Relaxed structures: MnSnIn4S8

One point defect at a time was put into MnSnIn4S8: S vacancy (next to 4 In); Sn-on-S antisite (next to 3 In and 1 Sn); S interstitial. The perfect cell has 28 atoms. Its lattice was held, and the atoms relaxed.

A neutral S vacancy (next to 4 In) in MnSnIn4S8 (R3m), 28-atom cell, spin-polarized, not the ground state, relaxed in PBEsol:
27
Lattice="7.7485 0 0 3.8742 6.7104 0 -3.8742 -2.2368 11.7427" pbc="T T T"
In 7.748 4.474 0.005
Mn 0 0 0.073
S 7.748 1.974 1.405
S 3.874 2.237 1.351
S 5.583 5.724 1.405
S 9.913 5.724 1.405
In 1.951 1.126 2.89
In 5.798 1.126 2.89
In 3.874 4.458 2.89
S 0 0 4.373
S 3.874 0.426 4.536
S 2.306 3.142 4.536
S 5.443 3.142 4.536
Sn 7.748 4.474 4.506
Mn 3.874 2.237 5.943
In 0 0 6.883
S 7.748 4.474 7.188
S 2.279 1.316 7.316
S 5.47 1.316 7.316
S 3.874 4.079 7.316
In 3.874 -0.124 8.76
In 1.83 3.417 8.76
In 5.919 3.417 8.76
S -2.31 -1.334 10.496
S 2.31 -1.334 10.496
Sn 0 0 10.514
S 0 2.667 10.496

A neutral Sn-on-S antisite (next to 3 In and 1 Sn) in MnSnIn4S8 (R3m), 28-atom cell, spin-polarized, not the ground state, relaxed in PBEsol:
28
Lattice="7.7485 0 0 3.8742 6.7104 0 -3.8742 -2.2368 11.7427" pbc="T T T"
Mn 0 0 0.028
In 7.748 4.474 1.066
S 3.874 2.237 1.328
S 7.748 1.901 1.39
S 5.52 5.76 1.39
S 9.977 5.76 1.39
In 1.979 1.143 2.87
In 5.769 1.143 2.87
In 3.874 4.425 2.87
Sn 7.748 4.474 4.144
S 0 0 4.283
S 3.874 0.34 4.404
S 2.232 3.185 4.404
S 5.517 3.185 4.404
Mn 3.874 2.237 5.922
In 0 0 6.767
Sn 7.748 4.474 7.011
S 2.12 1.224 7.314
S 5.629 1.224 7.314
S 3.874 4.263 7.314
In 3.874 -0.027 8.862
In 1.914 3.369 8.862
In 5.835 3.369 8.862
S 3.874 2.237 10.22
S -2.282 -1.318 10.497
S 2.282 -1.318 10.497
Sn 0 0 10.474
S 0 2.635 10.497

A neutral Sn-on-S antisite (next to 3 In and 1 Sn) in MnSnIn4S8 (R3m), 28-atom cell, spin-polarized, not the ground state, relaxed in r2SCAN (doubtful):
28
Lattice="7.9556 0 0 3.9778 6.8897 0 -3.9778 -2.2966 11.8145" pbc="T T T"
Mn 0 0 0.005
In 7.956 4.593 1.115
S 3.978 2.297 1.336
S 7.956 2.062 1.481
S 5.763 5.859 1.481
S 10.148 5.859 1.481
In 2.038 1.177 2.881
In 5.917 1.177 2.881
In 3.978 4.536 2.881
S 0 0 4.288
Sn 7.956 4.593 4.279
S 3.978 0.339 4.369
S 2.283 3.275 4.369
S 5.673 3.275 4.369
Mn 3.978 2.297 5.941
In 0 0 6.792
Sn 7.956 4.593 7.132
S 2.128 1.229 7.407
S 5.827 1.229 7.407
S 3.978 4.432 7.407
In 3.978 -0.024 8.896
In 1.968 3.457 8.896
In 5.988 3.457 8.896
S 3.978 2.297 10.284
S -2.253 -1.301 10.467
S 2.253 -1.301 10.467
Sn 0 0 10.537
S 0 2.602 10.467

A neutral S interstitial in MnSnIn4S8 (R3m), 28-atom cell, spin-polarized, not the ground state, relaxed in PBEsol:
29
Lattice="7.7485 0 0 3.8742 6.7104 0 -3.8742 -2.2368 11.7427" pbc="T T T"
Mn 3.916 6.686 0.021
In 7.657 4.526 0.971
S 7.791 1.884 1.293
S 3.927 2.206 1.304
S 10.012 5.731 1.293
S 5.472 5.788 1.402
In 5.87 1.085 2.796
In 1.981 1.234 2.907
In 3.796 4.378 2.907
S 7.944 4.361 3.402
S 0.044 -0.025 4.334
S 3.98 0.495 4.494
S 5.435 3.016 4.494
S 2.256 3.171 4.582
Sn 6.503 5.193 5.324
Mn 3.839 2.257 5.829
In -0.02 0.011 6.852
S 2.241 1.199 7.299
S 5.569 1.258 7.318
S 3.956 4.17 7.299
S 7.909 4.381 7.338
In 3.948 -0.125 8.793
In 5.957 3.354 8.793
In 2.047 3.292 8.88
S 3.978 2.177 10.227
S -2.218 -1.362 10.425
S 2.329 -1.345 10.396
Sn 0.04 -0.023 10.438
S 0.07 2.602 10.425

A neutral S interstitial in MnSnIn4S8 (R3m), 28-atom cell, spin-polarized, not the ground state, relaxed in r2SCAN (doubtful):
29
Lattice="7.9556 0 0 3.9778 6.8897 0 -3.9778 -2.2966 11.8145" pbc="T T T"
In 7.942 4.601 1.105
S 4.003 2.282 1.291
S 7.99 2.025 1.39
S 10.197 5.847 1.39
S 5.764 5.858 1.517
In 5.988 1.136 2.817
In 2.029 1.236 2.879
In 3.922 4.514 2.879
S 8.245 4.426 3.623
S -0.019 0.011 4.307
S 4.017 0.478 4.385
S 5.572 3.171 4.385
S 2.271 3.282 4.448
Sn 6.721 5.306 5.4
Mn 3.928 2.325 5.847
In 0.019 -0.011 6.822
S 2.223 1.216 7.425
S 5.822 1.232 7.434
S 4.036 4.357 7.425
S 8.08 4.521 7.458
In 4.054 -0.094 8.875
In 2.09 3.387 8.931
In 6.086 3.425 8.875
S 4.063 2.247 10.314
S -2.197 -1.363 10.385
S 2.319 -1.339 10.366
S 0.081 2.584 10.385
Sn 0.048 -0.028 10.472
Mn 0.061 4.558 11.809
